Relaxed structures: Hf2VSi2Ge

In Hf2VSi2Ge, every V atom was replaced by Nb, Ta or W. Each began in the structure of Hf2VSi2Ge, and the atoms and the lattice relaxed within its symmetry.

Hf2VSi2Ge (Cmmm), relaxed in r2SCAN:
{"group": "Cmmm", "cell": {"a": 3.752, "b": 4.641, "c": 11.176}, "sites": [["Ge", "2d", 0, 0, 0.5], ["Hf", "4l", 0, 0.5, 0.3172], ["Si", "4k", 0, 0, 0.1459], ["V", "2b", 0, 0.5, 0]]}

Hf2VSi2Ge (Cmmm), relaxed in r2SCAN+SOC:
{"group": "Cmmm", "cell": {"a": 3.751, "b": 4.645, "c": 11.161}, "sites": [["Ge", "2d", 0, 0, 0.5], ["Hf", "4l", 0, 0.5, 0.3172], ["Si", "4k", 0, 0, 0.1461], ["V", "2b", 0, 0.5, 0]]}

Hf2VSi2Ge (Cmmm), relaxed in HSE06:
{"group": "Cmmm", "cell": {"a": 3.723, "b": 4.698, "c": 11.183}, "sites": [["Ge", "2d", 0, 0, 0.5], ["Hf", "4l", 0, 0.5, 0.3166], ["Si", "4k", 0, 0, 0.1461], ["V", "2b", 0, 0.5, 0]]}

Hf2NbSi2Ge (Cmmm), relaxed in PBEsol:
{"group": "Cmmm", "cell": {"a": 3.765, "b": 4.702, "c": 11.393}, "sites": [["Ge", "2d", 0, 0, 0.5], ["Hf", "4l", 0, 0.5, 0.3241], ["Nb", "2b", 0, 0.5, 0], ["Si", "4k", 0, 0, 0.1591]]}

Hf2NbSi2Ge (Cmmm), relaxed in r2SCAN+SOC:
{"group": "Cmmm", "cell": {"a": 3.782, "b": 4.79, "c": 11.385}, "sites": [["Ge", "2d", 0, 0, 0.5], ["Hf", "4l", 0, 0.5, 0.3244], ["Nb", "2b", 0, 0.5, 0], ["Si", "4k", 0, 0, 0.1598]]}

Hf2NbSi2Ge (Cmmm), relaxed in HSE06:
{"group": "Cmmm", "cell": {"a": 3.773, "b": 4.795, "c": 11.414}, "sites": [["Ge", "2d", 0, 0, 0.5], ["Hf", "4l", 0, 0.5, 0.3241], ["Nb", "2b", 0, 0.5, 0], ["Si", "4k", 0, 0, 0.159]]}

Hf2TaSi2Ge (Cmmm), relaxed in PBEsol:
{"group": "Cmmm", "cell": {"a": 3.764, "b": 4.708, "c": 11.366}, "sites": [["Ge", "2d", 0, 0, 0.5], ["Hf", "4l", 0, 0.5, 0.3243], ["Si", "4k", 0, 0, 0.1589], ["Ta", "2b", 0, 0.5, 0]]}

Hf2TaSi2Ge (Cmmm), relaxed in r2SCAN+SOC:
{"group": "Cmmm", "cell": {"a": 3.777, "b": 4.791, "c": 11.348}, "sites": [["Ge", "2d", 0, 0, 0.5], ["Hf", "4l", 0, 0.5, 0.3242], ["Si", "4k", 0, 0, 0.159], ["Ta", "2b", 0, 0.5, 0]]}

Hf2TaSi2Ge (Cmmm), relaxed in HSE06:
{"group": "Cmmm", "cell": {"a": 3.771, "b": 4.813, "c": 11.378}, "sites": [["Ge", "2d", 0, 0, 0.5], ["Hf", "4l", 0, 0.5, 0.3242], ["Si", "4k", 0, 0, 0.1591], ["Ta", "2b", 0, 0.5, 0]]}

Hf2WSi2Ge (started in Cmmm), unstable to distortion according to a learned potential, relaxed in PBEsol (doubtful: it relaxed to a cell whose proportions differ from the given one's by over 8%):
{"group": "P4/mmm", "cell": {"a": 3.05, "c": 10.514}, "sites": [["Ge", "1b", 0, 0, 0.5], ["Hf", "2h", 0.5, 0.5, 0.3095], ["Si", "2g", 0, 0, 0.1344], ["W", "1c", 0.5, 0.5, 0]]}

Hf2WSi2Ge (started in Cmmm), unstable to distortion according to a learned potential, relaxed in r2SCAN+SOC:
{"group": "P4/mmm", "cell": {"a": 3.065, "c": 10.551}, "sites": [["Ge", "1b", 0, 0, 0.5], ["Hf", "2h", 0.5, 0.5, 0.3083], ["Si", "2g", 0, 0, 0.1329], ["W", "1c", 0.5, 0.5, 0]]}

Hf2WSi2Ge (started in Cmmm), unstable to distortion according to a learned potential, relaxed in HSE06:
{"group": "P4/mmm", "cell": {"a": 3.076, "c": 10.55}, "sites": [["Ge", "1b", 0, 0, 0.5], ["Hf", "2h", 0.5, 0.5, 0.3075], ["Si", "2g", 0, 0, 0.1308], ["W", "1c", 0.5, 0.5, 0]]}

Hf2NbSi2Ge (Cmmm), held on the lattice of Hf2VSi2Ge, relaxed in r2SCAN:
{"group": "Cmmm", "cell": {"a": 3.752, "b": 4.641, "c": 11.176}, "sites": [["Ge", "2d", 0, 0, 0.5], ["Hf", "4l", 0, 0.5, 0.3245], ["Nb", "2b", 0, 0.5, 0], ["Si", "4k", 0, 0, 0.1598]]}

Hf2NbSi2Ge (Cmmm), held on the lattice of Hf2VSi2Ge, relaxed in PBEsol:
{"group": "Cmmm", "cell": {"a": 3.769, "b": 4.532, "c": 11.126}, "sites": [["Ge", "2d", 0, 0, 0.5], ["Hf", "4l", 0, 0.5, 0.3244], ["Nb", "2b", 0, 0.5, 0], ["Si", "4k", 0, 0, 0.1592]]}

Hf2NbSi2Ge (Cmmm), held on the lattice of Hf2VSi2Ge, relaxed in r2SCAN+SOC:
{"group": "Cmmm", "cell": {"a": 3.75, "b": 4.645, "c": 11.161}, "sites": [["Ge", "2d", 0, 0, 0.5], ["Hf", "4l", 0, 0.5, 0.3247], ["Nb", "2b", 0, 0.5, 0], ["Si", "4k", 0, 0, 0.1601]]}

Hf2NbSi2Ge (Cmmm), held on the lattice of Hf2VSi2Ge, relaxed in HSE06:
{"group": "Cmmm", "cell": {"a": 3.722, "b": 4.698, "c": 11.183}, "sites": [["Ge", "2d", 0, 0, 0.5], ["Hf", "4l", 0, 0.5, 0.3248], ["Nb", "2b", 0, 0.5, 0], ["Si", "4k", 0, 0, 0.1596]]}
